Computed properties of HfTa3O8 (Immm)

HfTa3O8 was derived from HfNb3O8 (Immm; itself made from NbO2 by substitution) by replacing Nb by Ta.

How was it computed?
Quantum ESPRESSO relaxed the cell in PBE, with GBRV 1.5 ultrasoft PBE pseudopotentials, cutoffs of 50 Ry for the orbitals and 400 Ry for the density, and Gaussian smearing of 0.1 eV. That geometry also served for r2SCAN (VASP). A copy was also relaxed with the machine-learned potential SevenNet-l3i5.

Computing times, on virtual CPUs of a shared server
Method | k-points | One run
PBE (Quantum ESPRESSO) | 7×7×7 | 3 min on 8 CPUs
r2SCAN (VASP) | 7×7×7 | not given
SevenNet-l3i5 | n/a | 1.1 s on 1 CPU
One run is the wall time to compute the 12-atom cell from scratch, at fixed geometry with those k-points, plus any analysis of its bands, orbitals and charges, which differs between methods.

The density of states is a broadened average over interpolated bands, and can be 20% or more from the value at the Fermi level itself.

Where are the atoms?
The crystal is orthorhombic (Immm). Its primitive cell in extended XYZ format, in Å:
12
Lattice="-3.4573 3.0131 3.5164 -3.4573 -3.0131 -3.5164 3.4573 -3.0131 3.5164" pbc="T T T"
O 0 0 5.031
O -2.015 1.572 3.516
O 0 0 2.002
O -1.442 -1.441 0
O -3.457 0 1.409
O -2.015 -1.572 3.516
O 0 -3.013 2.108
O -1.442 -4.585 0
Ta -3.457 -1.581 0
Ta 0 0 0
Ta 0 -1.433 3.516
Hf 0 -3.013 0

What is known of its stability?
At 0 K, SevenNet-l3i5 finds no imaginary vibration at the zone centre.

What does the calculation predict?
Property | Method and value
Formation energy (eV/atom) | PBE gives −2.755
Volume per atom (Å³) | PBE gives 12.21, SevenNet-l3i5 gives 12.23
Bulk modulus (GPa) | SevenNet-l3i5 gives 246
Density of states within 0.4 eV of E_F (states/eV per atom) | PBE gives 0.42, r2SCAN gives 0.37

It has no band gap in PBE, and the states at the Fermi level are mainly Ta d.